Relaxed structures: CuSnO2

The amount of Ag in a sheet of CuSnO2 was varied, by putting it in place of one Cu atom in cells of 36 and 16 atoms. In each cell the atoms and the in-plane lattice relaxed.

Ag substituting for Cu in a sheet of CuSnO2, 11.1% Ag, relaxed in PBE (GPAW):
36
Lattice="11.5787 0 0 0 11.5787 0 0 0 14.5221" pbc="T T F"
Ag 0 0 5.635
Cu 3.927 0 6.541
Cu 7.652 0 6.541
Cu 0 3.927 6.541
Cu 0 7.652 6.541
Cu 3.867 3.867 6.568
Cu 7.712 3.867 6.568
Cu 3.867 7.712 6.568
Cu 7.712 7.712 6.568
O 2.038 0 6.659
O 9.541 0 6.659
O 0 2.038 6.659
O 0 9.541 6.659
O 3.886 1.942 6.895
O 7.693 1.942 6.895
O 1.942 3.886 6.895
O 5.789 3.876 6.94
O 9.637 3.886 6.895
O 3.876 5.789 6.94
O 7.702 5.789 6.94
O 1.942 7.693 6.895
O 5.789 7.702 6.94
O 9.637 7.693 6.895
O 3.886 9.637 6.895
O 7.693 9.637 6.895
O 5.789 0 7.012
O 0 5.789 7.012
Sn 1.842 1.842 7.903
Sn 9.737 1.842 7.903
Sn 1.842 9.737 7.903
Sn 9.737 9.737 7.903
Sn 5.789 1.965 8.122
Sn 1.965 5.789 8.122
Sn 5.789 5.789 8.123
Sn 9.613 5.789 8.122
Sn 5.789 9.613 8.122

Ag substituting for Cu in a sheet of CuSnO2, 25% Ag, relaxed in PBE (GPAW):
16
Lattice="7.7544 0 0 0 7.7544 0 0 0 14.5221" pbc="T T F"
Ag 0 0 5.691
Cu 3.877 0 6.631
Cu 0 3.877 6.631
Cu 3.877 3.877 6.625
O 2.01 0 6.827
O 5.745 0 6.827
O 0 2.01 6.827
O 0 5.745 6.827
O 3.877 1.942 6.96
O 1.942 3.877 6.96
O 5.812 3.877 6.96
O 3.877 5.812 6.96
Sn 1.863 1.863 8.027
Sn 5.892 1.863 8.027
Sn 1.863 5.892 8.027
Sn 5.892 5.892 8.027
